Relaxed structures: In3P2As

In In3P2As, one P atom in 8 (site 2 of 2) was replaced by Si, Se or Sb. All runs used one cell of 24 atoms, in which the atoms and the lattice relaxed.

Si substituting for P (site 2 of 2) in In3P2As (P3m1), 1 in 8, spin-polarized, relaxed in PBEsol (Quantum ESPRESSO):
{"group": "P3m1", "cell": {"a": 8.402, "c": 10.359}, "sites": [["As", "1b", "1/3", "2/3", 0.9114], ["As", "3d", 0.3368, 0.1684, 0.9154], ["In", "1a", 0, 0, 0.3338], ["In", "1b", "1/3", "2/3", 0.6575], ["In", "1c", "2/3", "1/3", 0.0142], ["In", "3d", 0.0022, 0.5011, 0.3343], ["In", "3d", 0.1672, 0.3343, 0.0062], ["In", "3d", 0.3323, 0.1661, 0.6609], ["P", "1c", "2/3", "1/3", 0.2582], ["P", "3d", 0.1669, 0.3338, 0.2508], ["P", "3d", 0.5007, 0.0013, 0.581], ["Si", "1a", 0, 0, 0.5795]]}

Se substituting for P (site 2 of 2) in In3P2As (P3m1), 1 in 8, relaxed in PBEsol (Quantum ESPRESSO):
{"group": "P3m1", "cell": {"a": 8.495, "c": 10.31}, "sites": [["As", "1b", "1/3", "2/3", 0.9165], ["As", "3d", 0.3328, 0.1664, 0.9187], ["In", "1a", 0, 0, 0.3164], ["In", "1b", "1/3", "2/3", 0.6617], ["In", "1c", "2/3", "1/3", 0.0066], ["In", "3d", 0.1675, 0.335, 0.0067], ["In", "3d", 0.3529, 0.1764, 0.665], ["In", "3d", 0.5009, 0.0017, 0.3307], ["P", "1c", "2/3", "1/3", 0.2538], ["P", "3d", 0.003, 0.5015, 0.5791], ["P", "3d", 0.168, 0.3361, 0.2545], ["Se", "1a", 0, 0, 0.5812]]}

Sb substituting for P (site 2 of 2) in In3P2As (P3m1), 1 in 8, relaxed in PBEsol (Quantum ESPRESSO):
{"group": "P3m1", "cell": {"a": 8.485, "c": 10.383}, "sites": [["As", "1b", "1/3", "2/3", 0.9114], ["As", "3d", 0.3378, 0.1689, 0.9203], ["In", "1a", 0, 0, 0.3137], ["In", "1b", "1/3", "2/3", 0.6593], ["In", "1c", "2/3", "1/3", 0.0159], ["In", "3d", 0.0004, 0.5002, 0.3335], ["In", "3d", 0.168, 0.336, 0.0033], ["In", "3d", 0.3526, 0.1763, 0.667], ["P", "1c", "2/3", "1/3", 0.2598], ["P", "3d", 0.0009, 0.5004, 0.5804], ["P", "3d", 0.1688, 0.3377, 0.2489], ["Sb", "1a", 0, 0, 0.5796]]}
